Relaxed structures: Pd3Ni3Ge2Si

In Pd3Ni3Ge2Si, every Pd atom was replaced by Ru, Ir or Pt. Each began in the structure of Pd3Ni3Ge2Si, and the atoms and the lattice relaxed within its symmetry.

Pd3Ni3Ge2Si (P-62m), relaxed in SG4 (VASP):
{"group": "P-62m", "cell": {"a": 6.203, "c": 3.474}, "sites": [["Ge", "2c", "1/3", "2/3", 0], ["Ni", "3f", 0, 0.2473, 0], ["Pd", "3g", 0, 0.6054, 0.5], ["Si", "1b", 0, 0, 0.5]]}

Ru3Ni3Ge2Si (P-62m), relaxed in PBEsol (our DFT code):
{"group": "P-62m", "cell": {"a": 5.854, "c": 3.733}, "sites": [["Ge", "2c", "1/3", "2/3", 0], ["Ni", "3f", 0, 0.2403, 0], ["Ru", "3g", 0, 0.5837, 0.5], ["Si", "1b", 0, 0, 0.5]]}

Ru3Ni3Ge2Si (P-62m), relaxed in SG4 (VASP):
{"group": "P-62m", "cell": {"a": 5.856, "c": 3.732}, "sites": [["Ge", "2c", "1/3", "2/3", 0], ["Ni", "3f", 0, 0.2402, 0], ["Ru", "3g", 0, 0.5834, 0.5], ["Si", "1b", 0, 0, 0.5]]}

Ir3Ni3Ge2Si (P-62m), relaxed in PBEsol (our DFT code):
{"group": "P-62m", "cell": {"a": 5.961, "c": 3.694}, "sites": [["Ge", "2c", "1/3", "2/3", 0], ["Ir", "3g", 0, 0.5992, 0.5], ["Ni", "3f", 0, 0.2439, 0], ["Si", "1b", 0, 0, 0.5]]}

Ir3Ni3Ge2Si (P-62m), relaxed in SG4 (VASP):
{"group": "P-62m", "cell": {"a": 5.961, "c": 3.695}, "sites": [["Ge", "2c", "1/3", "2/3", 0], ["Ir", "3g", 0, 0.5982, 0.5], ["Ni", "3f", 0, 0.2436, 0], ["Si", "1b", 0, 0, 0.5]]}

Pt3Ni3Ge2Si (P-62m), relaxed in PBEsol (our DFT code):
{"group": "P-62m", "cell": {"a": 6.234, "c": 3.497}, "sites": [["Ge", "2c", "1/3", "2/3", 0], ["Ni", "3f", 0, 0.2513, 0], ["Pt", "3g", 0, 0.6148, 0.5], ["Si", "1b", 0, 0, 0.5]]}

Pt3Ni3Ge2Si (P-62m), relaxed in SG4 (VASP):
{"group": "P-62m", "cell": {"a": 6.244, "c": 3.481}, "sites": [["Ge", "2c", "1/3", "2/3", 0], ["Ni", "3f", 0, 0.2514, 0], ["Pt", "3g", 0, 0.6142, 0.5], ["Si", "1b", 0, 0, 0.5]]}
